Tetragonal LaIn2AlN4 from first principles

This crystal was built from YSc2GaN4 (I4/mmm; itself made from YSc3N4 by substitution) by replacing Sc by In, then replacing Ga by Al, then replacing Y by La.

We optimised the atoms and lattice with plane-wave PBE, keeping the symmetry. For comparison we relaxed it with the machine-learned potential MACE-MPA-0.

Computing times, on virtual CPUs of a shared Intel Xeon (Granite Rapids) server
Method | k-points | One run
PBE | 10×10×10 | 55 s on 1 CPU
r2SCAN | 10×10×10 | 37 s on 1 CPU
MACE-MPA-0 | n/a | under 1 s on 1 CPU
One run is the wall time to compute the 8-atom cell from scratch, at fixed geometry with those k-points, plus any analysis of its bands, orbitals and charges, which differs between methods.

A machine-learned potential finds that this structure, once disturbed, distorts and gains at least 218 meV per atom. The density of states is a broadened average over interpolated bands, and can be 20% or more from the value at the Fermi level itself. The orbitals' densities at the program's own Fermi level add up to more than the PBE density of states. Two such values in three are over 10% too low, and some by half.

Property | PBE | MACE-MPA-0
Formation energy (eV/atom) | −0.269 | −0.379
Volume per atom (Å³) | 13.65 | 13.49
Bulk modulus (GPa) | n/a | 148
Density of states at E_F (states/eV per atom) | 0.04 | n/a

It has no band gap in PBE, and the states at the Fermi level are mainly N p.

At 0 K, MACE-MPA-0 finds it unstable, with imaginary vibration at the zone centre (down to 388i cm⁻¹).

The crystal is tetragonal (I4/mmm). Its primitive cell in POSCAR format:
LaIn2AlN4
1.0
-2.4644 2.4644 4.4959
2.4644 -2.4644 4.4959
2.4644 2.4644 -4.4959
N In Al La
4 2 1 1
Direct
0 0.5 0.5
0.2848 0.2848 0
0.5 0 0.5
0.7152 0.7152 0
0.25 0.75 0.5
0.75 0.25 0.5
0.5 0.5 0
0 0 0